Relaxed structures: Bi3S3O2

In Bi3S3O2, every Bi atom was replaced by P or As. Each began in the structure of Bi3S3O2, and the atoms and the lattice relaxed within its symmetry.

P3S3O2 (I4/mmm), unstable to distortion according to a learned potential, relaxed in rev-vdW-DF2 (VASP):
{"group": "I4/mmm", "cell": {"a": 3.456, "c": 38.697}, "sites": [["O", "8g", 0, 0.5, 0.0873], ["P", "4e", 0, 0, 0.0591], ["P", "4e", 0, 0, 0.2033], ["P", "4e", 0, 0, 0.3847], ["S", "4e", 0, 0, 0.1489], ["S", "4e", 0, 0, 0.2876], ["S", "4e", 0, 0, 0.4736]]}

As3S3O2 (I4/mmm), unstable to distortion according to a learned potential, relaxed in rev-vdW-DF2 (VASP):
{"group": "I4/mmm", "cell": {"a": 3.612, "c": 39.839}, "sites": [["As", "4e", 0, 0, 0.0582], ["As", "4e", 0, 0, 0.2055], ["As", "4e", 0, 0, 0.384], ["O", "8g", 0, 0.5, 0.087], ["S", "4e", 0, 0, 0.1488], ["S", "4e", 0, 0, 0.2859], ["S", "4e", 0, 0, 0.4742]]}
